Relaxed structures: Ni2Cu

Films of Ni2Cu with (001) faces were cut to different thicknesses. Each has the bulk's composition, and bare surfaces. The in-plane lattice was held at the bulk's, and all atoms relaxed.

The (001) surface of Ni2Cu (I41/amd), 5.2 Å film, spin-polarized, relaxed in r2SCAN:
6
Lattice="3.5033 0 0 0 3.5033 0 0 0 16.4848" pbc="T T F"
Cu 0 0 6.495
Ni 1.752 1.752 6.58
Ni 1.752 0 8.242
Ni 0 1.752 8.242
Ni 1.752 1.752 9.904
Cu 0 0 9.99

The (001) surface of Ni2Cu (I41/amd), 5.2 Å film, spin-polarized, relaxed in PBEsol:
6
Lattice="3.4931 0 0 0 3.4931 0 0 0 16.4848" pbc="T T F"
Cu 0 0 6.498
Ni 1.747 1.747 6.585
Ni 1.747 0 8.242
Ni 0 1.747 8.242
Ni 1.747 1.747 9.9
Cu 0 0 9.987

The (001) surface of Ni2Cu (I41/amd), 15.7 Å film, spin-polarized, relaxed in r2SCAN:
18
Lattice="3.5033 0 0 0 3.5033 0 0 0 26.9595" pbc="T T F"
Cu 0 0 6.466
Ni 1.752 1.752 6.566
Ni 1.752 0 8.198
Ni 0 1.752 8.208
Cu 0 0 9.969
Ni 1.752 1.752 9.953
Ni 1.752 0 11.748
Cu 0 1.752 11.724
Ni 0 0 13.469
Ni 1.752 1.752 13.491
Ni 1.752 0 15.211
Cu 0 1.752 15.235
Ni 0 0 17.006
Cu 1.752 1.752 16.991
Ni 1.752 0 18.761
Ni 0 1.752 18.751
Ni 0 0 20.393
Cu 1.752 1.752 20.494

The (001) surface of Ni2Cu (I41/amd), 15.7 Å film, spin-polarized, relaxed in PBEsol:
18
Lattice="3.4931 0 0 0 3.4931 0 0 0 26.9595" pbc="T T F"
Cu 0 0 6.497
Ni 1.747 1.747 6.597
Ni 1.747 0 8.228
Ni 0 1.747 8.235
Cu 0 0 9.984
Ni 1.747 1.747 9.972
Cu 0 1.747 11.737
Ni 1.747 0 11.756
Ni 0 0 13.473
Ni 1.747 1.747 13.487
Ni 1.747 0 15.204
Cu 0 1.747 15.222
Ni 0 0 16.987
Cu 1.747 1.747 16.975
Ni 1.747 0 18.732
Ni 0 1.747 18.724
Ni 0 0 20.363
Cu 1.747 1.747 20.463

The (001) surface of Ni2Cu (I41/amd), 20.9 Å film, spin-polarized, relaxed in r2SCAN:
24
Lattice="3.5033 0 0 0 3.5033 0 0 0 32.1969" pbc="T T F"
Cu 0 0 6.445
Ni 1.752 1.752 6.547
Ni 1.752 0 8.18
Ni 0 1.752 8.189
Ni 1.752 1.752 9.936
Cu 0 0 9.952
Ni 1.752 0 11.73
Cu 0 1.752 11.708
Ni 0 0 13.453
Ni 1.752 1.752 13.475
Ni 1.752 0 15.195
Cu 0 1.752 15.22
Ni 0 0 17.002
Cu 1.752 1.752 16.976
Ni 1.752 0 18.744
Ni 0 1.752 18.722
Ni 0 0 20.466
Cu 1.752 1.752 20.489
Cu 1.752 0 22.245
Ni 0 1.752 22.26
Ni 0 0 24.017
Ni 1.752 1.752 24.007
Ni 0 1.752 25.65
Cu 1.752 0 25.752

The (001) surface of Ni2Cu (I41/amd), 20.9 Å film, spin-polarized, relaxed in PBEsol:
24
Lattice="3.4931 0 0 0 3.4931 0 0 0 32.1969" pbc="T T F"
Cu 0 0 6.491
Ni 1.747 1.747 6.591
Ni 1.747 0 8.223
Ni 0 1.747 8.23
Cu 0 0 9.98
Ni 1.747 1.747 9.968
Cu 0 1.747 11.734
Ni 1.747 0 11.751
Ni 0 0 13.471
Ni 1.747 1.747 13.485
Ni 1.747 0 15.202
Cu 0 1.747 15.222
Ni 0 0 16.995
Cu 1.747 1.747 16.975
Ni 1.747 0 18.726
Ni 0 1.747 18.711
Ni 0 0 20.446
Cu 1.747 1.747 20.463
Cu 1.747 0 22.217
Ni 0 1.747 22.229
Ni 0 0 23.974
Ni 1.747 1.747 23.967
Ni 0 1.747 25.605
Cu 1.747 0 25.706
